Orthorhombic Cs2PbS3 from first principles

The starting structure is that of Cs2PbO3 (Cmcm), with O replaced by S.

How was it computed?
PBEsol: plane-wave DFT (our DFT code), gave the structure
HSE06: hybrid DFT (our DFT code), at the PBEsol geometry
r2SCAN: meta-GGA DFT (VASP), at the PBEsol geometry

Computing times, on virtual CPUs of a shared Intel Xeon (Granite Rapids) server
Method | k-points | One run
PBEsol (our DFT code) | 4×4×5 | 2.2 min on 1 CPU
r2SCAN (VASP) | 4×4×5 | not given
HSE06 (our DFT code) | 3×3×3 | 5.6 min on 2 CPUs
One run is the wall time to compute the 12-atom cell from scratch, at fixed geometry with those k-points, plus any analysis of its bands, orbitals and charges, which differs between methods.

A machine-learned potential finds that this structure, once disturbed, distorts and gains at least 16 meV per atom. Spin-orbit coupling is left out of the properties listed below, though the crystal holds Pb. The formation energy's elemental references include the S8 molecule. In PBEsol, the conduction edge lies off the points of symmetry and was only roughly located, which at times puts the electron mass 10% or more off.

Where are the atoms?
The crystal is orthorhombic (Cmcm). Its primitive cell in POSCAR format:
Cs2PbS3
1.0
6.3862 -4.573 0
6.3862 4.573 0
0 0 7.0919
S Cs Pb
6 4 2
Direct
0.6442 0.3558 0.25
0.3558 0.6442 0.75
0.1384 0.1384 0.5
0.8616 0.8616 0
0.1384 0.1384 0
0.8616 0.8616 0.5
0.5052 0.1803 0.75
0.8197 0.4948 0.75
0.4948 0.8197 0.25
0.1803 0.5052 0.25
0.9116 0.0884 0.25
0.0884 0.9116 0.75

Cs has 5 S at 3.45 to 3.57 Å; Pb has 5 S at 2.45 to 2.63 Å.

What does the calculation predict?
Band gap (eV): PBEsol gives 0.52, HSE06 gives 1.28, r2SCAN gives 0.77
Formation energy (eV/atom): PBEsol gives −0.752
Volume per atom (Å³): PBEsol gives 34.52
Harmonic-mean electron mass (m_e): PBEsol gives 0.832

In PBEsol the gap is nearly direct; the valence edge is mainly S p; the conduction edge is mainly S p and Pb s. The machine-learned potential SevenNet-0 has no result, as it relaxes the parent to another structure.